Ir4RhCu2 (Immm)

This crystal was modelled from Co5Cu2 (Immm; itself made from Co by substitution) by replacing Co by Rh, then replacing 80% of the Rh by Ir in an ordered pattern.

How was it computed?
We optimised the atoms and lattice with plane-wave r2SCAN in our DFT code, keeping the symmetry. We then ran the hybrid HSE06 (our DFT code) on the result. For comparison we relaxed it with the machine-learned potential PET-OMAD-S.

Computing times, on virtual CPUs of a shared AMD EPYC server
Method | k-points | One run
r2SCAN (our DFT code) | 13×13×13 | 2.1 min on 2 CPUs
r2SCAN (VASP) | 13×13×13 | not given
HSE06 (our DFT code) | 11×11×11 | 61 s on 16 CPUs
PET-OMAD-S | n/a | under 1 s on 1 CPU
One run is the wall time to compute the 7-atom cell from scratch, at fixed geometry with those k-points, plus any analysis of its bands, orbitals and charges, which differs between methods.

HSE06 tends to make a metal's bands too wide and its moments too large, so a GGA is often nearer to measurement. The density of states is a broadened average over interpolated bands, and can be 20% or more from the value at the Fermi level itself.

What does the calculation predict?
Volume per atom (Å³): r2SCAN gives 13.47, PET-OMAD-S gives 13.28
Bulk modulus (GPa): PET-OMAD-S gives 288
Density of states within 0.4 eV of E_F (states/eV per atom): r2SCAN gives 0.98, HSE06 gives 0.74

It has no band gap in r2SCAN, and the states at the Fermi level are mainly Ir d. It has none in HSE06 either.

What is known of its stability?
At 0 K, PET-OMAD-S finds no imaginary vibration in a supercell of 56 atoms.

Where are the atoms?
The crystal is orthorhombic (Immm). Its primitive cell in fractional coordinates:
a, b, c = 2.702, 3.764, 9.556 Å; α, β, γ = 101.36°, 98.13°, 90°
Ir 0.9272 0.9272 0.8544
Ir 0.7846 0.7846 0.5692
Ir 0.2154 0.2154 0.4308
Ir 0.0728 0.0728 0.1456
Rh 0.5 0.5 0
Cu 0.3576 0.3576 0.7153
Cu 0.6424 0.6424 0.2847